Relaxed structures: W3MoSe2Te6

Biaxial strain was applied to W3MoSe2Te6 in the (001) plane. Positive strain is tensile. Indices refer to the conventional cell of the ordered crystal (Pm). The atoms and the rest of the lattice relaxed, so that the only stress is the imposed one.

W3MoSe2Te6 (Pm), -1% biaxial strain in the (001) plane, relaxed in PBE+D3(BJ) (GPAW):
{"group": "Pm", "cell": {"a": 6.182, "b": 3.372, "c": 13.455, "beta": 90.07}, "sites": [["Mo", "1b", 0.9973, 0.5, 0.5187], ["Se", "1a", 0.8917, 0, 0.6493], ["Se", "1b", 0.1073, 0.5, 0.1502], ["Te", "1a", 0.2476, 0, 0.3982], ["Te", "1a", 0.2597, 0, 0.8537], ["Te", "1a", 0.6109, 0, 0.1222], ["Te", "1b", 0.3896, 0.5, 0.6221], ["Te", "1b", 0.74, 0.5, 0.3549], ["Te", "1b", 0.7523, 0.5, 0.8979], ["W", "1a", 0.004, 0, 0.0185], ["W", "1a", 0.6372, 0, 0.5027], ["W", "1b", 0.3624, 0.5, 0.0022]]}

W3MoSe2Te6 (Pm), -0.5% biaxial strain in the (001) plane, relaxed in PBE+D3(BJ) (GPAW):
{"group": "Pm", "cell": {"a": 6.213, "b": 3.389, "c": 13.378, "beta": 90.07}, "sites": [["Mo", "1b", 0.9972, 0.5, 0.5188], ["Se", "1a", 0.8918, 0, 0.6497], ["Se", "1b", 0.1071, 0.5, 0.1506], ["Te", "1a", 0.2475, 0, 0.3984], ["Te", "1a", 0.2599, 0, 0.8533], ["Te", "1a", 0.6105, 0, 0.1219], ["Te", "1b", 0.39, 0.5, 0.6218], ["Te", "1b", 0.7398, 0.5, 0.3546], ["Te", "1b", 0.7525, 0.5, 0.898], ["W", "1a", 0.0042, 0, 0.0186], ["W", "1a", 0.6375, 0, 0.5027], ["W", "1b", 0.362, 0.5, 0.0022]]}

W3MoSe2Te6 (Pm), +0.5% biaxial strain in the (001) plane, relaxed in PBE+D3(BJ) (GPAW):
{"group": "Pm", "cell": {"a": 6.276, "b": 3.423, "c": 13.196, "beta": 90.07}, "sites": [["Mo", "1b", 0.9967, 0.5, 0.519], ["Se", "1a", 0.8916, 0, 0.6509], ["Se", "1b", 0.1071, 0.5, 0.1515], ["Te", "1a", 0.2469, 0, 0.3987], ["Te", "1a", 0.2608, 0, 0.8522], ["Te", "1a", 0.6099, 0, 0.1215], ["Te", "1b", 0.3906, 0.5, 0.6215], ["Te", "1b", 0.739, 0.5, 0.3537], ["Te", "1b", 0.7533, 0.5, 0.8981], ["W", "1a", 0.0047, 0, 0.0186], ["W", "1a", 0.6379, 0, 0.5029], ["W", "1b", 0.3615, 0.5, 0.0021]]}

W3MoSe2Te6 (Pm), +1% biaxial strain in the (001) plane, relaxed in PBE+D3(BJ) (GPAW):
{"group": "Pm", "cell": {"a": 6.307, "b": 3.44, "c": 13.107, "beta": 90.08}, "sites": [["Mo", "1b", 0.9964, 0.5, 0.5191], ["Se", "1a", 0.8914, 0, 0.6515], ["Se", "1b", 0.1071, 0.5, 0.152], ["Te", "1a", 0.2465, 0, 0.3988], ["Te", "1a", 0.2614, 0, 0.8516], ["Te", "1a", 0.6099, 0, 0.1212], ["Te", "1b", 0.3906, 0.5, 0.6212], ["Te", "1b", 0.7384, 0.5, 0.3532], ["Te", "1b", 0.7539, 0.5, 0.8981], ["W", "1a", 0.0051, 0, 0.0186], ["W", "1a", 0.638, 0, 0.503], ["W", "1b", 0.3614, 0.5, 0.0021]]}

W3MoSe2Te6 (Pm), +1% biaxial strain in the (001) plane, other dimensions held, relaxed in PBE+D3(BJ) (GPAW):
{"group": "Pm", "cell": {"a": 6.307, "b": 3.44, "c": 13.293, "beta": 90.07}, "sites": [["Mo", "1b", 0.9959, 0.5, 0.5189], ["Se", "1a", 0.8916, 0, 0.6496], ["Se", "1b", 0.1069, 0.5, 0.1501], ["Te", "1a", 0.2464, 0, 0.4], ["Te", "1a", 0.2614, 0, 0.8535], ["Te", "1a", 0.6102, 0, 0.1203], ["Te", "1b", 0.3902, 0.5, 0.6204], ["Te", "1b", 0.7384, 0.5, 0.355], ["Te", "1b", 0.754, 0.5, 0.8994], ["W", "1a", 0.0055, 0, 0.0184], ["W", "1a", 0.6378, 0, 0.5029], ["W", "1b", 0.3616, 0.5, 0.0021]]}
